Ba3Y2S6 (I4/mmm)

The starting structure is that of Ba3In2O6 (I4/mmm), with In replaced by Y and O replaced by S.

Structure relaxed by PBEsol in the program VASP. Relaxed separately: the machine-learned potential PET-MAD-S 1.6+D3(BJ).

Computing times, on virtual CPUs of a shared server
Method | k-points | One run
PBEsol (VASP) | 5×5×5 | 4.1 min on 1 CPU
PET-MAD-S 1.6+D3(BJ) | n/a | under 1 s on 1 CPU
One run is the wall time to compute the 11-atom cell from scratch, at fixed geometry with those k-points, plus any analysis of its bands, orbitals and charges, which differs between methods.

A machine-learned potential finds that this structure, once disturbed, distorts and gains at least 7 meV per atom. The formation energy's elemental references include the S8 molecule.

The crystal is tetragonal (I4/mmm). Its primitive cell in JSON:
{"lattice_angstrom": [[0.0, 0.0, 5.1161], [-5.1161, 0.0, 0.0], [2.558, -12.3993, 2.558]], "species": ["S", "S", "S", "S", "S", "S", "Y", "Y", "Ba", "Ba", "Ba"], "fractional": [[0.7975, 0.2025, 0.405], [0.2025, 0.7975, 0.595], [0.4201, 0.0799, 0.1598], [0.9201, 0.5799, 0.1598], [0.5799, 0.9201, 0.8402], [0.0799, 0.4201, 0.8402], [0.8986, 0.1014, 0.2028], [0.1014, 0.8986, 0.7972], [0.6751, 0.3249, 0.6499], [0.3249, 0.6751, 0.3501], [0.5, 0.5, 0.0]]}

Property | Method and value
Band gap (eV) | PBEsol gives 1.54
Formation energy (eV/atom) | PBEsol gives −2.059, PET-MAD-S 1.6+D3(BJ) gives −2.480
Volume per atom (Å³) | PBEsol gives 29.50, PET-MAD-S 1.6+D3(BJ) gives 30.13
Harmonic-mean electron mass (m_e) | PBEsol gives 0.977
Harmonic-mean hole mass (m_e) | PBEsol gives 0.64

In PBEsol the gap is direct; the valence edge is mainly S p; the conduction edge is mainly Y d, Ba d and Y p.

At 0 K, PBEsol finds it unstable against strain.